Computed properties of Sn3N4 (P63)

This crystal was modelled from Si3N4 (P31c) by replacing Si by Sn, then relaxing it anew from a structure of space group P63.

We optimised the atoms and lattice with plane-wave PBEsol in Quantum ESPRESSO, keeping the symmetry. We then ran the hybrid HSE06@PBE (GPAW) on the result. For comparison we relaxed it with the machine-learned potential PET-OMAD-S.

Computing times, on virtual CPUs of a shared server
Method | k-points | One run
PBEsol (Quantum ESPRESSO) | 3×3×7 | 2.8 min on 4 CPUs
r2SCAN (VASP) | 3×3×7 | not given
HSE06@PBE (GPAW) | 2×2×4 | not given
PET-OMAD-S | n/a | under 1 s on 1 CPU
One run is the wall time to compute the 14-atom cell from scratch, at fixed geometry with those k-points, plus any analysis of its bands, orbitals and charges, which differs between methods.

An atom moved by 1.4 Å as the cell relaxed, so its bonds may not be those that it was built with. The relaxed crystal lies within 0.1 Å of the higher symmetry P63/m. In a test of crystals so near a higher symmetry, about one in twenty had stopped over 1 meV per atom short of its minimum.

The crystal is hexagonal (P63). Its primitive cell in extended XYZ format, in Å:
14
Lattice="8.8291 0 0 -4.4146 7.6463 0 0 0 3.4343" pbc="T T T"
N -1.35 2.515 1.121
N 5.976 0.088 2.838
N 2.912 5.219 1.121
N 5.765 5.131 2.838
N -1.561 7.558 1.121
N 1.503 2.427 2.838
N 0 5.098 2.821
N 4.415 2.549 1.104
Sn 5.906 1.18 1.121
Sn 1.931 5.704 2.838
Sn 4.854 4.524 1.121
Sn -1.491 6.466 2.838
Sn 2.484 1.942 1.121
Sn -0.44 3.122 2.838

Property | Method and value
Band gap (eV) | PBEsol gives 0.13, HSE06@PBE gives 1.31
Formation energy (eV/atom) | PBEsol gives 0.194, PET-OMAD-S gives 0.199
Volume per atom (Å³) | PBEsol gives 16.56, PET-OMAD-S gives 16.57
Bulk modulus (GPa) | PET-OMAD-S gives 110

The PBEsol gap is so narrow that the bands may be crossed or inverted.

A sample of this composition has been made, with a cell that fits Fd-3m (Shemkunas et al., 2002).

At 0 K, PET-OMAD-S finds a vibration that is very soft or unstable. In PBEsol another structure, of space group Fd-3m, lies 149 meV/atom lower.